Relaxed structures: Y2PtPdBi2

In Y2PtPdBi2, every Y atom was replaced by Sc, La or Er. Each began in the structure of Y2PtPdBi2, and the atoms and the lattice relaxed within its symmetry.

Sc2PtPdBi2 (R3m), held on the lattice of Y2PtPdBi2, relaxed in PBEsol (VASP):
{"group": "R3m", "cell": {"a": 4.696, "c": 22.964}, "sites": [["Bi", "3a", 0, 0, 0.0007], ["Bi", "3a", 0, 0, 0.4996], ["Pd", "3a", 0, 0, 0.3754], ["Pt", "3a", 0, 0, 0.8744], ["Sc", "3a", 0, 0, 0.2493], ["Sc", "3a", 0, 0, 0.7506]]}
